Crystal record: In2AsPS6 (Imm2)

This crystal was modelled from TlPS3 (Immm) by replacing Tl by In, then replacing 50% of the P by As in an ordered pattern.

Method
We optimised the atoms and lattice with plane-wave HSE06 in VASP, keeping the symmetry. For comparison we relaxed it with r2SCAN (VASP) and the machine-learned potential SevenNet-l3i5.

Computing times, on virtual CPUs of a shared AMD EPYC server
Method | k-points | One run
HSE06 (VASP) | 3×3×3 | 4.5 min on 16 CPUs
r2SCAN (VASP) | 5×5×5 | 4.1 min on 2 CPUs
revTPSS (VASP) | 5×5×5 | 12 min on 1 CPU
mTASK (VASP) | 5×5×5 | 40 min on 1 CPU
HSEsol (VASP) | 3×3×3 | 3.9 min on 12 CPUs
SevenNet-l3i5 | n/a | under 1 s on 1 CPU
One run is the wall time to compute the 10-atom cell from scratch, at fixed geometry with those k-points, plus any analysis of its bands, orbitals and charges, which differs between methods. Semilocal runs correct the energies, forces and stresses of HSE06 (VASP) for a coarse k-mesh, and a single run's time leaves them out.

The formation energy's elemental references include orthorhombic P and the S8 molecule.

Structure
data_In2AsPS6
_symmetry_space_group_name_H-M 'Imm2'
_symmetry_Int_Tables_number 44
_cell_length_a 7.206
_cell_length_b 8.133
_cell_length_c 9.154
_cell_angle_alpha 90
_cell_angle_beta 90
_cell_angle_gamma 90
loop_
_atom_site_label
_atom_site_fract_x
_atom_site_fract_y
_atom_site_fract_z
As1 0 0 0.3357
P1 0 0 0.6664
S1 0 0.1939 0.5111
S2 0.2442 0 0.2124
S3 0.2291 0 0.7844
In1 0 0.2472 0.9911

In has 4 S at 3.22 to 3.35 Å; As has 4 S at 2.09 to 2.25 Å; P has 4 S at 1.97 to 2.12 Å.

Stability
At 0 K, SevenNet-l3i5 finds it unstable, with imaginary vibration at the zone centre (down to 34i cm⁻¹).

Properties
Property | Method and value
Band gap (eV) | HSE06 gives 2.03, r2SCAN gives 1.15
Formation energy (eV/atom) | HSE06 gives −0.179, r2SCAN gives −0.230, SevenNet-l3i5 gives −0.142
Volume per atom (Å³) | HSE06 gives 26.83, r2SCAN gives 25.47, SevenNet-l3i5 gives 27.79
Harmonic-mean electron mass (m_e) | r2SCAN gives 0.529

In HSE06 the gap is indirect; the conduction edge is mainly S p and As s. In VASP, PBEsol gives a band gap of 0.39 eV (while in GPAW it gives 0.30 eV). PBEsol in the program GPAW disagrees on the harmonic-mean electron mass, giving 0.277 m_e.